Relaxed structures: Cd4SSe3

One point defect at a time was put into Cd4SSe3: S vacancy; Cd vacancy (site 3 of 4); S interstitial. The perfect cell has 32 atoms. Its lattice was held, and the atoms relaxed.

A neutral S vacancy in Cd4SSe3 (P3m1), 32-atom cell, relaxed in r2SCAN (VASP):
31
Lattice="8.5965 0 0 -4.2983 7.4448 0 0 0 14.0199" pbc="T T T"
Cd -2.088 6.107 -0.001
Cd 2.088 6.107 -0.001
Cd 4.299 2.414 0.104
Cd 0 2.173 0.792
S -2.238 6.232 2.589
S 2.238 6.232 2.589
S 4.299 2.384 2.663
Cd 1.788 1.359 3.123
Cd 6.809 1.359 3.123
Cd 4.299 4.836 3.41
Cd 0 5.721 3.566
Se 2.114 1.288 5.862
Se 6.484 1.288 5.862
Se 0 5.03 6.083
Se 4.299 4.997 6.077
Cd 0 2.47 6.937
Cd 4.299 2.464 6.874
Cd -2.167 6.301 6.987
Cd 2.168 6.301 6.987
Se 4.299 2.415 9.572
Se 0 2.467 9.594
Se -2.12 6.197 9.662
Se 2.121 6.197 9.662
Cd 4.299 4.913 10.491
Cd 2.13 1.244 10.61
Cd 6.467 1.244 10.61
Cd 0 4.9 10.669
Se 4.299 4.892 13.162
Se 2.083 1.206 13.284
Se 6.514 1.206 13.284
Se 0 4.64 13.356

A neutral S vacancy in Cd4SSe3 (P3m1), 32-atom cell, relaxed in PBEsol (VASP):
31
Lattice="8.5234 0 0 -4.2617 7.3815 0 0 0 13.9147" pbc="T T T"
Cd 4.262 2.398 0.105
Cd 0 2.141 0.803
S 4.262 2.374 2.643
S -2.217 6.178 2.563
S 2.217 6.178 2.563
Cd 1.791 1.343 3.091
Cd 6.733 1.343 3.091
Cd 4.262 4.807 3.382
Cd 0 5.643 3.537
Se 2.1 1.281 5.81
Se 6.424 1.281 5.81
Se 0 4.986 6.045
Se 4.262 4.961 6.03
Cd 4.262 2.449 6.826
Cd 0 2.444 6.882
Cd -2.147 6.254 6.935
Cd 2.147 6.254 6.935
Se 0 2.447 9.52
Se 4.262 2.397 9.502
Se -2.099 6.148 9.591
Se 2.1 6.148 9.591
Cd 4.262 4.876 10.413
Cd 2.11 1.237 10.535
Cd 6.414 1.237 10.535
Cd 0 4.858 10.593
Se 4.262 4.855 13.062
Se 2.062 1.198 13.191
Se 6.462 1.198 13.191
Se 0 4.578 13.258
Cd -2.062 6.052 13.912
Cd 2.063 6.052 13.912

A neutral Cd vacancy (site 3 of 4) in Cd4SSe3 (P3m1), 32-atom cell, relaxed in r2SCAN (VASP):
{"group": "P3m1", "cell": {"a": 8.597, "c": 14.02}, "sites": [["Cd", "1b", "1/3", "2/3", 0.243], ["Cd", "1c", "2/3", "1/3", 0.0035], ["Cd", "1c", "2/3", "1/3", 0.4994], ["Cd", "3d", 0.1669, 0.3338, 0.505], ["Cd", "3d", 0.175, 0.3499, 0.0051], ["Cd", "3d", 0.3251, 0.1625, 0.7505], ["Cd", "3d", 0.3333, 0.1666, 0.2417], ["S", "1c", "2/3", "1/3", 0.1877], ["S", "3d", 0.167, 0.334, 0.1884], ["Se", "1b", "1/3", "2/3", 0.4334], ["Se", "1b", "1/3", "2/3", 0.9236], ["Se", "1c", "2/3", "1/3", 0.6894], ["Se", "3d", 0.1745, 0.3491, 0.6921], ["Se", "3d", 0.3301, 0.1651, 0.9418], ["Se", "3d", 0.3317, 0.1659, 0.4335]]}

A neutral Cd vacancy (site 3 of 4) in Cd4SSe3 (P3m1), 32-atom cell, relaxed in PBEsol (VASP):
{"group": "P3m1", "cell": {"a": 8.523, "c": 13.915}, "sites": [["Cd", "1a", 0, 0, 0.2431], ["Cd", "1b", "1/3", "2/3", 0.0033], ["Cd", "1b", "1/3", "2/3", 0.4995], ["Cd", "3d", 0.316, 0.158, 0.0049], ["Cd", "3d", 0.3325, 0.1662, 0.5066], ["Cd", "3d", 0.5001, 0.0001, 0.2418], ["Cd", "3d", 0.5052, 0.0103, 0.7491], ["S", "1b", "1/3", "2/3", 0.1875], ["S", "3d", 0.3325, 0.1662, 0.1881], ["Se", "1a", 0, 0, 0.4336], ["Se", "1a", 0, 0, 0.9207], ["Se", "1b", "1/3", "2/3", 0.6895], ["Se", "3d", 0.3114, 0.1557, 0.6936], ["Se", "3d", 0.5012, 0.0023, 0.4338], ["Se", "3d", 0.5017, 0.0035, 0.941]]}

A neutral S interstitial in Cd4SSe3 (P3m1), 32-atom cell, relaxed in r2SCAN (VASP):
33
Lattice="8.5965 0 0 -4.2983 7.4448 0 0 0 14.0199" pbc="T T T"
Cd 4.239 2.394 0.14
Cd 0.015 2.382 0.15
Cd 2.317 6.127 0.181
S -1.18 6.539 2.089
S -3.207 6.811 2.49
S 4.137 2.502 2.7
S -0.262 2.626 2.669
S 2.111 6.194 2.708
Cd 6.278 1.214 3.374
Cd 4.171 4.87 3.528
Cd 1.889 1.555 3.568
Cd 0.034 4.948 3.579
Se 6.403 1.218 6.038
Se 2.141 1.256 6.161
Se 4.301 4.925 6.154
Se -0.02 4.953 6.183
Cd -0.067 2.431 6.995
Cd -2.182 6.212 7.045
Cd 2.165 6.216 6.996
Cd 4.317 2.454 7.063
Se -0.049 2.399 9.625
Se 2.244 6.201 9.635
Se 4.332 2.449 9.693
Se -2.103 6.178 9.69
Cd 0.1 4.901 10.405
Cd 2.139 1.256 10.524
Cd 4.34 4.923 10.613
Cd 6.436 1.186 10.667
Se 0.358 4.75 13.028
Se 2.143 1.168 13.152
Se 6.434 1.165 13.305
Se 4.46 4.882 13.253
Cd -1.809 6.035 13.674

A neutral S interstitial in Cd4SSe3 (P3m1), 32-atom cell, relaxed in PBEsol (VASP):
33
Lattice="8.5234 0 0 -4.2617 7.3815 0 0 0 13.9147" pbc="T T T"
Cd 4.186 2.367 0.148
Cd 0.022 2.331 0.158
Cd 2.313 6.086 0.18
S -1.154 6.514 2.056
S -3.198 6.76 2.439
S -0.266 2.605 2.649
S 4.077 2.471 2.685
S 2.094 6.162 2.682
Cd 6.211 1.221 3.35
Cd 4.136 4.83 3.489
Cd 0.03 4.916 3.535
Cd 1.849 1.526 3.561
Se 6.342 1.214 5.992
Se 2.12 1.248 6.129
Se -0.016 4.914 6.125
Se 4.265 4.89 6.098
Cd -0.073 2.417 6.944
Cd 2.148 6.167 6.944
Cd 4.278 2.446 7.015
Cd -2.16 6.156 6.995
Se -0.059 2.382 9.554
Se 4.283 2.436 9.624
Se -2.086 6.128 9.62
Se 2.231 6.153 9.563
Cd 0.103 4.864 10.326
Cd 2.11 1.249 10.45
Cd 6.368 1.182 10.587
Cd 4.307 4.886 10.551
Se 0.404 4.674 12.925
Se 2.127 1.122 13.056
Se 6.371 1.16 13.204
Se 4.439 4.836 13.17
Cd -1.748 5.942 13.567
